Relaxed structures: Cu2ZrSTe2

In Cu2ZrSTe2, every Zr atom was replaced by Ti or Hf. Each began in the structure of Cu2ZrSTe2, and the atoms and the lattice relaxed within its symmetry.

Cu2ZrSTe2 (C2/m), relaxed in r2SCAN:
{"group": "C2/m", "cell": {"a": 19.659, "b": 4.013, "c": 7.252, "beta": 98.59}, "sites": [["Cu", "4i", 0.0419, 0, 0.1624], ["Cu", "4i", 0.2131, 0.5, 0.4226], ["S", "4i", 0.0811, 0, 0.8782], ["Te", "4i", 0.0796, 0.5, 0.375], ["Te", "4i", 0.25, 0, 0.2182], ["Zr", "4i", 0.1386, 0.5, 0.0482]]}

Cu2ZrSTe2 (C2/m), relaxed in PBEsol:
{"group": "C2/m", "cell": {"a": 19.403, "b": 3.965, "c": 7.094, "beta": 98.3}, "sites": [["Cu", "4i", 0.0418, 0, 0.1627], ["Cu", "4i", 0.2132, 0.5, 0.4222], ["S", "4i", 0.0804, 0, 0.8708], ["Te", "4i", 0.0791, 0.5, 0.3823], ["Te", "4i", 0.2493, 0, 0.214], ["Zr", "4i", 0.1375, 0.5, 0.0464]]}

Cu2TiSTe2 (C2/m), relaxed in PBEsol:
{"group": "C2/m", "cell": {"a": 18.823, "b": 3.844, "c": 6.976, "beta": 96.8}, "sites": [["Cu", "4i", 0.0385, 0, 0.163], ["Cu", "4i", 0.2134, 0.5, 0.4234], ["S", "4i", 0.0868, 0, 0.8819], ["Te", "4i", 0.078, 0.5, 0.385], ["Te", "4i", 0.2491, 0, 0.2058], ["Ti", "4i", 0.1379, 0.5, 0.0551]]}

Cu2HfSTe2 (C2/m), relaxed in PBEsol (doubtful: two programs disagree under PBEsol):
{"group": "C2/m", "cell": {"a": 19.297, "b": 3.944, "c": 7.083, "beta": 98.17}, "sites": [["Cu", "4i", 0.0415, 0, 0.1618], ["Cu", "4i", 0.2129, 0.5, 0.4222], ["Hf", "4i", 0.1381, 0.5, 0.0486], ["S", "4i", 0.0822, 0, 0.8718], ["Te", "4i", 0.0786, 0.5, 0.382], ["Te", "4i", 0.2499, 0, 0.2127]]}

Cu2TiSTe2 (C2/m), held on the lattice of Cu2ZrSTe2, relaxed in r2SCAN:
{"group": "C2/m", "cell": {"a": 19.658, "b": 4.013, "c": 7.253, "beta": 98.6}, "sites": [["Cu", "4i", 0.0385, 0, 0.1622], ["Cu", "4i", 0.2141, 0.5, 0.4218], ["S", "4i", 0.0869, 0, 0.8981], ["Te", "4i", 0.0801, 0.5, 0.3686], ["Te", "4i", 0.2476, 0, 0.2131], ["Ti", "4i", 0.1376, 0.5, 0.0588]]}

Cu2TiSTe2 (C2/m), held on the lattice of Cu2ZrSTe2, relaxed in PBEsol:
{"group": "C2/m", "cell": {"a": 19.403, "b": 3.965, "c": 7.094, "beta": 98.3}, "sites": [["Cu", "4i", 0.0391, 0, 0.1625], ["Cu", "4i", 0.2142, 0.5, 0.4206], ["S", "4i", 0.0862, 0, 0.8905], ["Te", "4i", 0.0801, 0.5, 0.3752], ["Te", "4i", 0.2475, 0, 0.2079], ["Ti", "4i", 0.137, 0.5, 0.0548]]}
